Relaxed structures: SiGe

One point defect at a time was put into SiGe: Si vacancy (site 3 of 5); Si-on-Ge antisite (next to 3 Ge and 1 Si). The perfect cell has 32 atoms. Its lattice was held, and the atoms relaxed.

A neutral Si vacancy (site 3 of 5) in SiGe (Imm2), 32-atom cell, relaxed in r2SCAN (VASP):
31
Lattice="-7.8419 0 0 0 -7.8455 0 0 0 11.0937" pbc="T T T"
Ge -5.854 -5.869 0.01
Ge -5.854 -1.976 0.01
Si -3.908 -5.852 1.426
Si -3.908 -1.993 1.426
Ge -7.83 -5.827 1.454
Ge -7.83 -2.019 1.454
Si -3.798 -3.923 2.768
Ge -3.918 0 2.779
Ge -0.005 0 2.805
Si -7.836 -3.923 2.92
Si -5.887 0 4.149
Si -1.957 -3.923 4.215
Si -1.963 0 4.172
Ge -5.941 -5.788 5.388
Ge -5.941 -2.058 5.388
Ge -1.953 -5.903 5.572
Ge -1.953 -1.942 5.572
Si -7.813 -5.906 6.92
Ge -3.995 -5.9 6.908
Si -7.813 -1.939 6.92
Ge -3.995 -1.945 6.908
Ge -7.834 -3.923 8.302
Ge -3.933 -3.923 8.338
Si -7.819 0 8.311
Si -3.955 0 8.34
Si -5.884 -3.923 9.712
Si -1.958 -3.923 9.694
Si -5.886 0 9.707
Si -1.957 0 9.657
Ge -1.969 -5.873 11.076
Ge -1.969 -1.972 11.076

A neutral Si vacancy (site 3 of 5) in SiGe (Imm2), 32-atom cell, relaxed in PBEsol (GPAW):
31
Lattice="-7.8547 0 0 0 -7.8623 0 0 0 11.1113" pbc="T T T"
Ge -5.863 -5.884 0.013
Ge -5.863 -1.978 0.013
Si -3.916 -5.857 1.445
Si -3.916 -2.005 1.445
Ge -7.829 -5.815 1.489
Ge -7.829 -2.047 1.489
Si -3.853 -3.931 2.815
Ge -7.844 0 2.811
Ge -3.943 0 2.792
Si -7.735 -3.931 3.029
Si -1.947 -3.931 4.201
Si -5.902 0 4.217
Si -1.966 0 4.187
Ge -5.971 -5.67 5.299
Ge -5.971 -2.192 5.299
Ge -1.964 -5.908 5.582
Ge -1.964 -1.954 5.582
Si -7.808 -5.91 6.915
Ge -4.041 -5.902 6.894
Si -7.808 -1.952 6.915
Ge -4.041 -1.96 6.894
Ge -7.852 -3.931 8.315
Ge -3.941 -3.931 8.346
Si -7.822 0 8.298
Si -3.973 0 8.329
Si -5.895 -3.931 9.729
Si -1.964 -3.931 9.716
Si -5.898 0 9.721
Si -1.956 0 9.657
Ge -1.963 -5.887 11.107
Ge -1.963 -1.976 11.107

A neutral Si vacancy (site 3 of 5) in SiGe (Imm2), 32-atom cell, relaxed in LDA (CP2K):
31
Lattice="-7.7524 0 0 0 -7.7581 0 0 0 10.9616" pbc="T T T"
Ge -5.791 -5.805 0.012
Ge -1.941 -5.799 0.001
Ge -5.791 -1.953 0.012
Ge -1.941 -1.959 0.001
Si -3.872 -5.778 1.423
Si -3.872 -1.98 1.423
Ge -7.728 -5.748 1.458
Ge -7.728 -2.01 1.458
Ge -3.883 0 2.746
Si -3.833 -3.879 2.797
Ge -7.751 0 2.765
Si -7.653 -3.879 2.96
Si -1.928 -3.879 4.147
Si -5.822 0 4.124
Si -1.941 0 4.124
Ge -5.875 -5.647 5.256
Ge -5.875 -2.112 5.256
Ge -1.936 -5.83 5.503
Ge -1.936 -1.928 5.503
Si -7.711 -5.829 6.819
Ge -3.966 -5.822 6.807
Si -7.711 -1.93 6.819
Ge -3.966 -1.936 6.807
Ge -7.746 -3.879 8.201
Ge -3.89 -3.879 8.231
Si -7.723 0 8.192
Si -3.916 0 8.219
Si -1.932 0 9.548
Si -5.818 -3.879 9.597
Si -1.937 -3.879 9.581
Si -5.82 0 9.593

A neutral Si-on-Ge antisite (next to 3 Ge and 1 Si) in SiGe (Imm2), 32-atom cell, relaxed in r2SCAN (VASP):
32
Lattice="-7.8419 0 0 0 -7.8455 0 0 0 11.0937" pbc="T T T"
Ge -5.885 -1.962 0.007
Ge -1.957 -1.962 0.007
Si -3.921 -5.863 1.4
Ge 0 -5.862 1.402
Si -3.921 -1.982 1.401
Si 0 -1.982 1.402
Si -3.921 -3.922 2.77
Si 0 -3.897 2.782
Ge -3.921 0 2.772
Ge 0 -0.028 2.787
Si -5.885 -3.918 4.124
Si -1.957 -3.918 4.124
Si -5.884 -0.003 4.156
Si -1.958 -0.003 4.156
Ge -5.909 -5.883 5.524
Ge -1.933 -5.883 5.524
Ge -5.905 -1.961 5.531
Ge -1.937 -1.961 5.531
Si 0 -5.905 6.946
Si 0 -1.941 6.947
Ge -3.921 -5.907 6.95
Ge -3.921 -1.939 6.951
Ge 0 -3.923 8.319
Si 0 0 8.317
Ge -3.921 -3.919 8.362
Si -3.921 -0.005 8.357
Si -5.887 -3.919 9.715
Si -1.955 -3.919 9.715
Si -5.885 -0.005 9.683
Si -1.957 -0.005 9.683
Ge -5.858 -5.885 11.077
Ge -1.984 -5.885 11.077

A neutral Si-on-Ge antisite (next to 3 Ge and 1 Si) in SiGe (Imm2), 32-atom cell, relaxed in PBEsol (GPAW):
32
Lattice="-7.8547 0 0 0 -7.8623 0 0 0 11.1113" pbc="T T T"
Ge -5.895 -1.966 0.007
Ge -1.96 -1.966 0.007
Si -3.927 -5.873 1.404
Ge 0 -5.874 1.405
Si -3.927 -1.989 1.405
Si 0 -1.99 1.406
Si -3.927 -3.93 2.775
Si 0 -3.904 2.788
Ge -3.927 0 2.777
Ge 0 -0.028 2.79
Si -5.895 -3.926 4.127
Si -1.96 -3.926 4.127
Si -5.894 -0.003 4.163
Si -1.961 -0.003 4.163
Ge -5.918 -5.895 5.533
Ge -1.936 -5.895 5.533
Ge -5.914 -1.966 5.539
Ge -1.94 -1.966 5.539
Ge -3.927 -5.919 6.961
Si 0 -5.92 6.96
Ge -3.927 -1.942 6.961
Si 0 -1.942 6.96
Ge 0 -3.931 8.332
Si 0 0 8.331
Ge -3.927 -3.927 8.374
Si -3.927 -0.004 8.373
Si -5.897 -3.927 9.731
Si -1.958 -3.927 9.731
Si -5.895 -0.005 9.696
Si -1.96 -0.005 9.696
Ge -5.868 -5.898 11.094
Ge -1.987 -5.898 11.094

A neutral Si-on-Ge antisite (next to 3 Ge and 1 Si) in SiGe (Imm2), 32-atom cell, relaxed in LDA (CP2K):
32
Lattice="-7.7524 0 0 0 -7.7581 0 0 0 10.9616" pbc="T T T"
Ge -5.817 -1.941 0.006
Ge -1.935 -1.941 0.006
Si -3.876 -5.8 1.382
Ge 0 -5.799 1.383
Si -3.876 -1.958 1.384
Si 0 -1.958 1.384
Si -3.876 -3.879 2.738
Si 0 -3.856 2.748
Ge -3.876 0 2.74
Ge 0 -0.023 2.75
Si -5.818 -3.875 4.079
Si -1.935 -3.875 4.079
Si -5.817 -0.003 4.107
Si -1.935 -0.003 4.107
Ge -5.837 -5.819 5.462
Ge -1.915 -5.819 5.462
Ge -5.834 -1.938 5.467
Ge -1.919 -1.938 5.467
Ge -3.876 -5.838 6.865
Si 0 -5.837 6.863
Ge -3.876 -1.92 6.866
Si 0 -1.921 6.863
Ge 0 -3.879 8.221
Si 0 0 8.218
Ge -3.876 -3.875 8.255
Si -3.876 -0.003 8.253
Si -5.818 -3.876 9.598
Si -1.934 -3.876 9.598
Si -5.817 -0.004 9.57
Si -1.935 -0.004 9.57
Ge -5.795 -5.818 10.947
Ge -1.958 -5.818 10.947
